Relaxed structures: Ir2NiCu2Al3

One point defect at a time was put into Ir2NiCu2Al3: Cu vacancy; N interstitial. The perfect cell has 32 atoms. Its lattice was held, and the atoms relaxed.

A neutral Cu vacancy in Ir2NiCu2Al3 (Cmm2), 32-atom cell, relaxed in r2SCAN:
31
Lattice="-5.195 0 5.2276 5.195 0 5.2276 -5.195 7.6183 0" pbc="T T T"
Cu -1.289 1.916 0.033
Ir -2.52 3.81 1.573
Ir -5.279 7.596 1.569
Al -3.883 5.713 2.533
Al -1.298 1.894 2.577
Ir 2.688 0.015 3.708
Ir -5.27 3.817 3.707
Ir -0.09 3.794 3.708
Ir -7.718 7.61 3.707
Al 0.074 0.004 4.226
Al -2.751 3.694 4.288
Cu 1.299 1.905 5.194
Cu -3.891 5.707 5.213
Cu -1.299 5.714 5.223
Cu -1.309 1.893 5.261
Cu -6.494 5.714 5.253
Ni -2.696 0.025 6.296
Ni -5.096 3.784 6.296
Ni 0.074 3.815 6.31
Ni -2.672 7.612 6.31
Ir -0.077 -0.001 6.8
Ir -2.513 3.831 6.797
Al -3.896 1.905 7.596
Al 1.299 1.905 7.725
Al -1.299 1.915 7.804
Al -6.494 5.714 7.825
Al -3.91 5.715 7.761
Al -1.299 5.714 7.805
Al 0.153 0.115 9.516
Al -2.672 3.805 9.454
Cu -3.901 5.721 10.441

A neutral Cu vacancy in Ir2NiCu2Al3 (Cmm2), 32-atom cell, relaxed in PBEsol:
31
Lattice="-5.1866 0 5.2147 5.1866 0 5.2147 -5.1866 7.6015 0" pbc="T T T"
Cu -1.289 1.913 0.035
Ir -2.512 3.801 1.564
Ir -5.278 7.575 1.563
Al -3.876 5.698 2.523
Al -1.295 1.891 2.569
Ir 2.688 0.017 3.71
Ir -5.272 3.809 3.709
Ir -0.094 3.784 3.71
Ir -7.695 7.594 3.709
Al 0.081 0.006 4.215
Al -2.761 3.668 4.284
Cu -1.304 1.888 5.25
Cu 1.297 1.9 5.177
Cu -6.483 5.701 5.244
Cu -3.883 5.693 5.195
Cu -1.297 5.701 5.209
Ni -2.696 0.021 6.284
Ni -5.084 3.78 6.284
Ni 0.081 3.809 6.297
Ni -2.675 7.594 6.297
Ir -0.082 -0.001 6.778
Ir -2.502 3.827 6.778
Al -3.89 1.9 7.548
Al 1.297 1.9 7.697
Al -3.904 5.704 7.737
Al -1.298 1.91 7.784
Al -6.483 5.701 7.81
Al -1.297 5.701 7.789
Al -2.674 3.795 9.43
Al 0.168 0.132 9.499
Cu -3.897 5.71 10.409

A neutral N interstitial in Ir2NiCu2Al3 (Cmm2), 32-atom cell, relaxed in r2SCAN:
33
Lattice="-5.195 0 5.2276 5.195 0 5.2276 -5.195 7.6183 0" pbc="T T T"
Ir -2.597 3.723 1.438
Ir -5.185 7.588 1.589
Al -1.293 1.913 2.547
Al -3.933 5.603 2.451
Ir -2.597 0.023 3.745
Ir -5.254 3.773 3.719
Ir 0.059 3.773 3.719
Ir 2.597 0.191 3.786
N -2.597 5.717 3.802
Al -0.046 0.037 4.224
Al -2.597 3.822 4.208
Cu -6.46 1.891 5.244
Cu -3.882 1.931 5.226
Cu -1.313 1.931 5.226
Cu 1.265 1.891 5.244
Cu -6.512 5.71 5.206
Cu -3.972 5.753 5.311
Cu -1.223 5.753 5.311
Ni -5.195 3.792 6.321
Ni 0 3.792 6.321
Ni -2.597 0.007 6.353
Ni 2.597 0.041 6.379
Ir -2.597 3.826 6.801
Ir -5.205 7.588 6.817
Al -3.903 1.907 7.738
Al -1.292 1.907 7.738
Al -6.457 5.603 7.679
Al 1.293 1.913 7.775
Al -3.886 5.723 7.818
Al -1.309 5.723 7.818
Al -2.597 3.763 9.409
Al 0.046 0.037 9.452
Cu -3.878 5.71 10.433

A neutral N interstitial in Ir2NiCu2Al3 (Cmm2), 32-atom cell, relaxed in PBEsol:
33
Lattice="-5.1866 0 5.2147 5.1866 0 5.2147 -5.1866 7.6015 0" pbc="T T T"
Ir -2.593 3.719 1.442
Ir -5.18 7.573 1.577
Al -3.927 5.598 2.441
Al -1.292 1.905 2.539
Ir -2.593 0.02 3.748
Ir -5.237 3.768 3.72
Ir 0.05 3.768 3.72
Ir 2.593 0.191 3.789
N -2.593 5.724 3.81
Al -0.039 0.033 4.213
Al -2.593 3.811 4.195
Cu -6.451 1.894 5.229
Cu -3.875 1.921 5.213
Cu -1.311 1.921 5.213
Cu 1.264 1.894 5.229
Cu -6.5 5.696 5.19
Cu -3.963 5.734 5.292
Cu -1.224 5.734 5.292
Ni -5.188 3.783 6.309
Ni 0.001 3.783 6.309
Ni -7.78 7.599 6.344
Ni 2.593 0.039 6.364
Ir -2.593 3.816 6.776
Ir -5.193 7.573 6.792
Al -3.898 1.905 7.716
Al -1.289 1.905 7.716
Al -6.446 5.598 7.656
Al 1.292 1.905 7.753
Al -3.879 5.709 7.793
Al -1.307 5.709 7.793
Al 0.039 0.033 9.427
Al -2.593 3.758 9.386
Cu -3.873 5.696 10.404
